Relaxed structures: Ga2NI

In Ga2NI, every I atom was replaced by Cl or Br. Each began in the structure of Ga2NI, and the atoms and the lattice relaxed within its symmetry.

Ga2NI (P3m1), unstable to distortion according to a learned potential, relaxed in rVV10:
{"group": "P3m1", "cell": {"a": 3.328, "c": 37.526}, "sites": [["Ga", "1a", 0, 0, 0.0473], ["Ga", "1a", 0, 0, 0.4421], ["Ga", "1a", 0, 0, 0.5297], ["Ga", "1a", 0, 0, 0.9446], ["Ga", "1b", "1/3", "2/3", 0.2089], ["Ga", "1b", "1/3", "2/3", 0.2817], ["Ga", "1c", "2/3", "1/3", 0.6938], ["Ga", "1c", "2/3", "1/3", 0.7822], ["I", "1a", 0, 0, 0.1409], ["I", "1a", 0, 0, 0.3544], ["I", "1a", 0, 0, 0.852], ["I", "1b", "1/3", "2/3", 0.6033], ["N", "1a", 0, 0, 0.6959], ["N", "1b", "1/3", "2/3", 0.4461], ["N", "1c", "2/3", "1/3", 0.0472], ["N", "1c", "2/3", "1/3", 0.945]]}

Ga2NBr (P3m1), held on the lattice of Ga2NI, relaxed in rVV10:
{"group": "P3m1", "cell": {"a": 3.328, "c": 37.513}, "sites": [["Br", "1a", 0, 0, 0.1432], ["Br", "1a", 0, 0, 0.3602], ["Br", "1a", 0, 0, 0.8361], ["Br", "1b", "1/3", "2/3", 0.5977], ["Ga", "1a", 0, 0, 0.0463], ["Ga", "1a", 0, 0, 0.4534], ["Ga", "1a", 0, 0, 0.5468], ["Ga", "1a", 0, 0, 0.9294], ["Ga", "1b", "1/3", "2/3", 0.1937], ["Ga", "1b", "1/3", "2/3", 0.3092], ["Ga", "1c", "2/3", "1/3", 0.6916], ["Ga", "1c", "2/3", "1/3", 0.7852], ["N", "1a", 0, 0, 0.6918], ["N", "1b", "1/3", "2/3", 0.4537], ["N", "1c", "2/3", "1/3", 0.0467], ["N", "1c", "2/3", "1/3", 0.93]]}
